Relaxed structures: Hf5Ti2C7

In Hf5Ti2C7, one Hf atom in 10 (site 3 of 3) was replaced by Na, Zr or Ta. All runs used one cell of 28 atoms, in which the atoms and the lattice relaxed.

Hf5Ti2C7 (P-1), relaxed in r2SCAN:
{"group": "P-1", "cell": {"a": 3.226, "b": 7.218, "c": 7.891, "alpha": 111.43, "beta": 90.01, "gamma": 102.9}, "sites": [["C", "1f", 0.5, 0, 0.5], ["C", "2i", 0.0738, 0.1476, 0.2218], ["C", "2i", 0.2145, 0.429, 0.6327], ["C", "2i", 0.357, 0.714, 0.071], ["Hf", "1d", 0.5, 0, 0], ["Hf", "2i", 0.0706, 0.1412, 0.7106], ["Hf", "2i", 0.2148, 0.4295, 0.1483], ["Ti", "2i", 0.3553, 0.7105, 0.5709]]}

Hf5Ti2C7 (P-1), relaxed in PBEsol:
{"group": "P-1", "cell": {"a": 3.202, "b": 7.163, "c": 7.831, "alpha": 111.42, "beta": 90.03, "gamma": 102.89}, "sites": [["C", "1f", 0.5, 0, 0.5], ["C", "2i", 0.0739, 0.1476, 0.2224], ["C", "2i", 0.2143, 0.4287, 0.6321], ["C", "2i", 0.3569, 0.7137, 0.0709], ["Hf", "1d", 0.5, 0, 0], ["Hf", "2i", 0.071, 0.1419, 0.7108], ["Hf", "2i", 0.2148, 0.4296, 0.1487], ["Ti", "2i", 0.3557, 0.7114, 0.5708]]}

Hf5Ti2C7 (P-1), relaxed in r2SCAN+D3(BJ):
{"group": "P-1", "cell": {"a": 3.216, "b": 7.193, "c": 7.864, "alpha": 111.44, "beta": 90.01, "gamma": 102.9}, "sites": [["C", "1f", 0.5, 0, 0.5], ["C", "2i", 0.0738, 0.1476, 0.2219], ["C", "2i", 0.2144, 0.4289, 0.6325], ["C", "2i", 0.357, 0.7139, 0.071], ["Hf", "1d", 0.5, 0, 0], ["Hf", "2i", 0.0707, 0.1414, 0.7106], ["Hf", "2i", 0.2148, 0.4296, 0.1484], ["Ti", "2i", 0.3554, 0.7107, 0.5708]]}

Hf5Ti2C7 (P-1), relaxed in HSE06:
{"group": "P-1", "cell": {"a": 3.221, "b": 7.21, "c": 7.883, "alpha": 111.46, "beta": 90.01, "gamma": 102.91}, "sites": [["C", "1f", 0.5, 0, 0.5], ["C", "2i", 0.0742, 0.1483, 0.2229], ["C", "2i", 0.2145, 0.429, 0.6312], ["C", "2i", 0.357, 0.7139, 0.0709], ["Hf", "1d", 0.5, 0, 0], ["Hf", "2i", 0.0706, 0.1413, 0.7105], ["Hf", "2i", 0.2148, 0.4296, 0.1486], ["Ti", "2i", 0.3552, 0.7104, 0.5709]]}

Hf5Ti2C7 (started in P-1), relaxed in HISS:
{"group": "C2/m", "cell": {"a": 14.028, "b": 3.214, "c": 7.868, "beta": 112.06}, "sites": [["C", "2d", 0, 0.5, 0.5], ["C", "4i", 0.0743, 0, 0.223], ["C", "4i", 0.1431, 0.5, 0.9292], ["C", "4i", 0.2145, 0, 0.6309], ["Hf", "2b", 0, 0.5, 0], ["Hf", "4i", 0.0706, 0, 0.7104], ["Hf", "4i", 0.2148, 0, 0.1485], ["Ti", "4i", 0.145, 0.5, 0.429]]}

Na substituting for Hf (site 3 of 3) in Hf5Ti2C7 (P-1), 1 in 10, relaxed in r2SCAN:
{"group": "P-1", "cell": {"a": 6.463, "b": 7.229, "c": 8.548, "alpha": 65.12, "beta": 67.82, "gamma": 77.04}, "sites": [["C", "2i", 0.0423, 0.5711, 0.6344], ["C", "2i", 0.1053, 0.7178, 0.9285], ["C", "2i", 0.1573, 0.8436, 0.2367], ["C", "2i", 0.2535, 0.9958, 0.4965], ["C", "2i", 0.3155, 0.1562, 0.7644], ["C", "2i", 0.386, 0.2986, 0.0758], ["C", "2i", 0.4621, 0.4335, 0.363], ["Hf", "1a", 0, 0, 0], ["Hf", "2i", 0.0733, 0.1419, 0.2867], ["Hf", "2i", 0.2197, 0.4253, 0.8528], ["Hf", "2i", 0.2848, 0.5755, 0.148], ["Hf", "2i", 0.4305, 0.8607, 0.7131], ["Na", "1d", 0.5, 0, 0], ["Ti", "2i", 0.1424, 0.2898, 0.5707], ["Ti", "2i", 0.3561, 0.7129, 0.4303]]}

Na substituting for Hf (site 3 of 3) in Hf5Ti2C7 (P-1), 1 in 10, relaxed in PBEsol:
{"group": "P-1", "cell": {"a": 6.413, "b": 7.173, "c": 8.481, "alpha": 65.14, "beta": 67.83, "gamma": 77.06}, "sites": [["C", "2i", 0.0421, 0.5714, 0.6336], ["C", "2i", 0.1056, 0.7169, 0.9287], ["C", "2i", 0.1583, 0.8442, 0.2363], ["C", "2i", 0.2529, 0.9965, 0.4971], ["C", "2i", 0.3167, 0.1559, 0.7645], ["C", "2i", 0.3865, 0.2984, 0.0751], ["C", "2i", 0.4615, 0.4325, 0.3643], ["Hf", "1a", 0, 0, 0], ["Hf", "2i", 0.0727, 0.1424, 0.2869], ["Hf", "2i", 0.2193, 0.4259, 0.8525], ["Hf", "2i", 0.2843, 0.5756, 0.1483], ["Hf", "2i", 0.4304, 0.8597, 0.713], ["Na", "1d", 0.5, 0, 0], ["Ti", "2i", 0.1433, 0.2894, 0.5695], ["Ti", "2i", 0.3565, 0.7133, 0.4303]]}

Na substituting for Hf (site 3 of 3) in Hf5Ti2C7 (P-1), 1 in 10, relaxed in r2SCAN+D3(BJ):
{"group": "P-1", "cell": {"a": 6.44, "b": 7.203, "c": 8.519, "alpha": 65.13, "beta": 67.82, "gamma": 77.04}, "sites": [["C", "2i", 0.0423, 0.5712, 0.6342], ["C", "2i", 0.1053, 0.7176, 0.9285], ["C", "2i", 0.1577, 0.8439, 0.2364], ["C", "2i", 0.2534, 0.9961, 0.4966], ["C", "2i", 0.3159, 0.156, 0.7646], ["C", "2i", 0.3862, 0.2985, 0.0755], ["C", "2i", 0.4621, 0.4333, 0.3632], ["Hf", "1a", 0, 0, 0], ["Hf", "2i", 0.0733, 0.1419, 0.2866], ["Hf", "2i", 0.2198, 0.4254, 0.8528], ["Hf", "2i", 0.2847, 0.5756, 0.1481], ["Hf", "2i", 0.4305, 0.8605, 0.7132], ["Na", "1d", 0.5, 0, 0], ["Ti", "2i", 0.1426, 0.2895, 0.5705], ["Ti", "2i", 0.3562, 0.713, 0.4303]]}

Na substituting for Hf (site 3 of 3) in Hf5Ti2C7 (P-1), 1 in 10, relaxed in HSE06:
{"group": "P-1", "cell": {"a": 6.455, "b": 7.223, "c": 8.538, "alpha": 65.14, "beta": 67.82, "gamma": 77.02}, "sites": [["C", "2i", 0.0434, 0.5711, 0.6329], ["C", "2i", 0.1051, 0.7178, 0.9286], ["C", "2i", 0.1563, 0.8425, 0.2385], ["C", "2i", 0.2538, 0.995, 0.4962], ["C", "2i", 0.3155, 0.1572, 0.7628], ["C", "2i", 0.3861, 0.2989, 0.0757], ["C", "2i", 0.4616, 0.4337, 0.3644], ["Hf", "1a", 0, 0, 0], ["Hf", "2i", 0.0734, 0.1421, 0.2866], ["Hf", "2i", 0.2201, 0.4251, 0.8527], ["Hf", "2i", 0.2847, 0.5753, 0.1484], ["Hf", "2i", 0.4306, 0.8607, 0.7132], ["Na", "1d", 0.5, 0, 0], ["Ti", "2i", 0.1423, 0.2897, 0.571], ["Ti", "2i", 0.3558, 0.713, 0.4305]]}

Na substituting for Hf (site 3 of 3) in Hf5Ti2C7 (P-1), 1 in 10, relaxed in HISS:
{"group": "P-1", "cell": {"a": 6.442, "b": 7.21, "c": 8.525, "alpha": 65.13, "beta": 67.82, "gamma": 77.02}, "sites": [["C", "2i", 0.0438, 0.571, 0.6326], ["C", "2i", 0.1049, 0.7181, 0.9286], ["C", "2i", 0.1555, 0.842, 0.2391], ["C", "2i", 0.2542, 0.9945, 0.4959], ["C", "2i", 0.315, 0.1577, 0.7623], ["C", "2i", 0.386, 0.2992, 0.0758], ["C", "2i", 0.4616, 0.4341, 0.3644], ["Hf", "1a", 0, 0, 0], ["Hf", "2i", 0.0736, 0.1419, 0.2865], ["Hf", "2i", 0.2203, 0.4249, 0.8529], ["Hf", "2i", 0.2848, 0.5752, 0.1483], ["Hf", "2i", 0.4306, 0.8611, 0.7133], ["Na", "1d", 0.5, 0, 0], ["Ti", "2i", 0.142, 0.29, 0.5713], ["Ti", "2i", 0.3556, 0.7127, 0.4307]]}

Zr substituting for Hf (site 3 of 3) in Hf5Ti2C7 (P-1), 1 in 10, relaxed in r2SCAN:
{"group": "P-1", "cell": {"a": 6.459, "b": 7.228, "c": 8.534, "alpha": 104.7, "beta": 112.22, "gamma": 102.92}, "sites": [["C", "2i", 0.0362, 0.2876, 0.9284], ["C", "2i", 0.1029, 0.8516, 0.7767], ["C", "2i", 0.1738, 0.429, 0.6328], ["C", "2i", 0.25, 0.0002, 0.4999], ["C", "2i", 0.3264, 0.5708, 0.3671], ["C", "2i", 0.4003, 0.1485, 0.2232], ["C", "2i", 0.4641, 0.7141, 0.0711], ["Hf", "1d", 0.5, 0, 0], ["Hf", "2i", 0.0685, 0.5706, 0.8514], ["Hf", "2i", 0.1407, 0.1414, 0.7103], ["Hf", "2i", 0.3596, 0.8586, 0.2896], ["Hf", "2i", 0.4318, 0.4298, 0.1484], ["Ti", "2i", 0.2129, 0.7103, 0.5706], ["Ti", "2i", 0.2873, 0.2898, 0.4296], ["Zr", "1a", 0, 0, 0]]}

Zr substituting for Hf (site 3 of 3) in Hf5Ti2C7 (P-1), 1 in 10, relaxed in PBEsol:
{"group": "P-1", "cell": {"a": 6.41, "b": 7.173, "c": 8.466, "alpha": 104.68, "beta": 112.22, "gamma": 102.93}, "sites": [["C", "2i", 0.0363, 0.2877, 0.9286], ["C", "2i", 0.1025, 0.8516, 0.7762], ["C", "2i", 0.1734, 0.4288, 0.6321], ["C", "2i", 0.25, 0.0001, 0.4999], ["C", "2i", 0.3267, 0.5711, 0.3678], ["C", "2i", 0.4004, 0.1485, 0.2238], ["C", "2i", 0.464, 0.7138, 0.071], ["Hf", "1d", 0.5, 0, 0], ["Hf", "2i", 0.0683, 0.5706, 0.8511], ["Hf", "2i", 0.141, 0.1421, 0.7106], ["Hf", "2i", 0.3593, 0.858, 0.2893], ["Hf", "2i", 0.432, 0.4298, 0.1488], ["Ti", "2i", 0.2131, 0.7111, 0.5704], ["Ti", "2i", 0.287, 0.2888, 0.4296], ["Zr", "1a", 0, 0, 0]]}

Zr substituting for Hf (site 3 of 3) in Hf5Ti2C7 (P-1), 1 in 10, relaxed in r2SCAN+D3(BJ):
{"group": "P-1", "cell": {"a": 6.438, "b": 7.203, "c": 8.504, "alpha": 104.7, "beta": 112.23, "gamma": 102.93}, "sites": [["C", "2i", 0.0362, 0.2877, 0.9285], ["C", "2i", 0.1028, 0.8516, 0.7766], ["C", "2i", 0.1737, 0.4289, 0.6326], ["C", "2i", 0.25, 0.0001, 0.4999], ["C", "2i", 0.3265, 0.571, 0.3673], ["C", "2i", 0.4004, 0.1486, 0.2234], ["C", "2i", 0.4641, 0.714, 0.071], ["Hf", "1d", 0.5, 0, 0], ["Hf", "2i", 0.0685, 0.5706, 0.8514], ["Hf", "2i", 0.1408, 0.1416, 0.7104], ["Hf", "2i", 0.3596, 0.8585, 0.2896], ["Hf", "2i", 0.4318, 0.4298, 0.1484], ["Ti", "2i", 0.2129, 0.7105, 0.5705], ["Ti", "2i", 0.2873, 0.2895, 0.4296], ["Zr", "1a", 0, 0, 0]]}

Zr substituting for Hf (site 3 of 3) in Hf5Ti2C7 (P-1), 1 in 10, relaxed in HSE06:
{"group": "P-1", "cell": {"a": 6.447, "b": 7.217, "c": 8.522, "alpha": 104.73, "beta": 112.22, "gamma": 102.91}, "sites": [["C", "2i", 0.0362, 0.2872, 0.9288], ["C", "2i", 0.1019, 0.8511, 0.7761], ["C", "2i", 0.173, 0.429, 0.6312], ["C", "2i", 0.25, 0.0001, 0.4999], ["C", "2i", 0.3272, 0.5709, 0.3687], ["C", "2i", 0.4002, 0.1489, 0.2238], ["C", "2i", 0.464, 0.7139, 0.0709], ["Hf", "1d", 0.5, 0, 0], ["Hf", "2i", 0.0684, 0.5705, 0.8513], ["Hf", "2i", 0.1407, 0.1415, 0.7103], ["Hf", "2i", 0.3596, 0.8586, 0.2896], ["Hf", "2i", 0.4318, 0.4298, 0.1486], ["Ti", "2i", 0.2129, 0.7101, 0.5706], ["Ti", "2i", 0.2872, 0.2898, 0.4294], ["Zr", "1a", 0, 0, 0]]}

Zr substituting for Hf (site 3 of 3) in Hf5Ti2C7 (P-1), 1 in 10, relaxed in HISS:
{"group": "P-1", "cell": {"a": 6.433, "b": 7.203, "c": 8.506, "alpha": 104.75, "beta": 112.22, "gamma": 102.9}, "sites": [["C", "2i", 0.0362, 0.2872, 0.9288], ["C", "2i", 0.1019, 0.851, 0.776], ["C", "2i", 0.1729, 0.4291, 0.631], ["C", "2i", 0.25, 0.0001, 0.4999], ["C", "2i", 0.3273, 0.5708, 0.369], ["C", "2i", 0.4003, 0.1491, 0.2239], ["C", "2i", 0.464, 0.7139, 0.0709], ["Hf", "1d", 0.5, 0, 0], ["Hf", "2i", 0.0684, 0.5705, 0.8513], ["Hf", "2i", 0.1406, 0.1413, 0.7102], ["Hf", "2i", 0.3597, 0.8588, 0.2898], ["Hf", "2i", 0.4318, 0.4299, 0.1485], ["Ti", "2i", 0.2129, 0.7098, 0.5707], ["Ti", "2i", 0.2873, 0.2902, 0.4294], ["Zr", "1a", 0, 0, 0]]}

Ta substituting for Hf (site 3 of 3) in Hf5Ti2C7 (P-1), 1 in 10, relaxed in r2SCAN:
{"group": "P-1", "cell": {"a": 6.435, "b": 7.191, "c": 8.499, "alpha": 104.69, "beta": 112.23, "gamma": 102.93}, "sites": [["C", "2i", 0.0355, 0.2813, 0.9306], ["C", "2i", 0.1002, 0.8553, 0.783], ["C", "2i", 0.1727, 0.4289, 0.6323], ["C", "2i", 0.2499, 0.9996, 0.5002], ["C", "2i", 0.326, 0.5712, 0.3678], ["C", "2i", 0.3896, 0.1444, 0.2172], ["C", "2i", 0.4636, 0.7139, 0.0707], ["Hf", "1d", 0.5, 0, 0], ["Hf", "2i", 0.0684, 0.5702, 0.8521], ["Hf", "2i", 0.1405, 0.1408, 0.711], ["Hf", "2i", 0.3591, 0.859, 0.2892], ["Hf", "2i", 0.4315, 0.4293, 0.1485], ["Ta", "1a", 0, 0, 0], ["Ti", "2i", 0.2128, 0.7104, 0.5705], ["Ti", "2i", 0.2862, 0.2889, 0.4283]]}

Ta substituting for Hf (site 3 of 3) in Hf5Ti2C7 (P-1), 1 in 10, relaxed in PBEsol:
{"group": "P-1", "cell": {"a": 6.39, "b": 7.14, "c": 8.436, "alpha": 104.69, "beta": 112.25, "gamma": 102.91}, "sites": [["C", "2i", 0.0356, 0.2817, 0.9305], ["C", "2i", 0.1001, 0.855, 0.782], ["C", "2i", 0.1725, 0.4287, 0.6317], ["C", "2i", 0.2499, 0.9998, 0.5001], ["C", "2i", 0.3265, 0.5714, 0.3684], ["C", "2i", 0.3905, 0.1446, 0.2181], ["C", "2i", 0.4636, 0.7137, 0.0706], ["Hf", "1d", 0.5, 0, 0], ["Hf", "2i", 0.0681, 0.5698, 0.8517], ["Hf", "2i", 0.1408, 0.1415, 0.7112], ["Hf", "2i", 0.3588, 0.8582, 0.2889], ["Hf", "2i", 0.4316, 0.4294, 0.1489], ["Ta", "1a", 0, 0, 0], ["Ti", "2i", 0.2134, 0.7118, 0.5712], ["Ti", "2i", 0.286, 0.288, 0.4284]]}

Ta substituting for Hf (site 3 of 3) in Hf5Ti2C7 (P-1), 1 in 10, relaxed in r2SCAN+D3(BJ):
{"group": "P-1", "cell": {"a": 6.414, "b": 7.167, "c": 8.471, "alpha": 104.69, "beta": 112.23, "gamma": 102.92}, "sites": [["C", "2i", 0.0355, 0.2814, 0.9306], ["C", "2i", 0.1002, 0.8553, 0.7828], ["C", "2i", 0.1727, 0.4288, 0.6321], ["C", "2i", 0.2499, 0.9996, 0.5002], ["C", "2i", 0.3262, 0.5713, 0.368], ["C", "2i", 0.3898, 0.1445, 0.2174], ["C", "2i", 0.4636, 0.7138, 0.0707], ["Hf", "1d", 0.5, 0, 0], ["Hf", "2i", 0.0683, 0.5701, 0.852], ["Hf", "2i", 0.1406, 0.1409, 0.711], ["Hf", "2i", 0.3591, 0.8588, 0.2891], ["Hf", "2i", 0.4315, 0.4294, 0.1486], ["Ta", "1a", 0, 0, 0], ["Ti", "2i", 0.213, 0.7108, 0.5707], ["Ti", "2i", 0.2862, 0.2887, 0.4284]]}

Ta substituting for Hf (site 3 of 3) in Hf5Ti2C7 (P-1), 1 in 10, relaxed in HSE06:
{"group": "P-1", "cell": {"a": 6.424, "b": 7.181, "c": 8.486, "alpha": 104.7, "beta": 112.23, "gamma": 102.93}, "sites": [["C", "2i", 0.0356, 0.2811, 0.9309], ["C", "2i", 0.0994, 0.8549, 0.7823], ["C", "2i", 0.1718, 0.4289, 0.6306], ["C", "2i", 0.2498, 0.9995, 0.5002], ["C", "2i", 0.3268, 0.5714, 0.3695], ["C", "2i", 0.3897, 0.1449, 0.218], ["C", "2i", 0.4634, 0.7137, 0.0705], ["Hf", "1d", 0.5, 0, 0], ["Hf", "2i", 0.0683, 0.5701, 0.8519], ["Hf", "2i", 0.1405, 0.1409, 0.7109], ["Hf", "2i", 0.3591, 0.8588, 0.2892], ["Hf", "2i", 0.4316, 0.4294, 0.1488], ["Ta", "1a", 0, 0, 0], ["Ti", "2i", 0.2127, 0.7102, 0.5704], ["Ti", "2i", 0.2861, 0.2888, 0.4281]]}

Ta substituting for Hf (site 3 of 3) in Hf5Ti2C7 (P-1), 1 in 10, relaxed in HISS:
{"group": "P-1", "cell": {"a": 6.411, "b": 7.165, "c": 8.468, "alpha": 104.69, "beta": 112.23, "gamma": 102.95}, "sites": [["C", "2i", 0.0356, 0.2809, 0.9311], ["C", "2i", 0.0992, 0.855, 0.7825], ["C", "2i", 0.1716, 0.429, 0.6303], ["C", "2i", 0.2498, 0.9993, 0.5003], ["C", "2i", 0.3269, 0.5714, 0.3699], ["C", "2i", 0.3894, 0.1449, 0.2178], ["C", "2i", 0.4633, 0.7136, 0.0704], ["Hf", "1d", 0.5, 0, 0], ["Hf", "2i", 0.0684, 0.5702, 0.852], ["Hf", "2i", 0.1404, 0.1407, 0.7108], ["Hf", "2i", 0.3593, 0.859, 0.2893], ["Hf", "2i", 0.4316, 0.4294, 0.1487], ["Ta", "1a", 0, 0, 0], ["Ti", "2i", 0.2125, 0.7097, 0.5701], ["Ti", "2i", 0.2861, 0.2891, 0.428]]}
